Relaxed structures: Na2PdO6

In Na2PdO6, every Pd atom was replaced by Ni or Pt. Each began in the structure of Na2PdO6, and the atoms and the lattice relaxed within its symmetry.

Na2NiO6 (R-3), held on the lattice of Na2PdO6, spin-polarized, relaxed in PBE (GPAW) (doubtful):
{"group": "R-3", "cell": {"a": 6.158, "c": 9.888}, "sites": [["Na", "6c", 0, 0, 0.3466], ["Ni", "3a", 0, 0, 0], ["O", "18f", 0.0289, 0.4486, 0.5566]]}
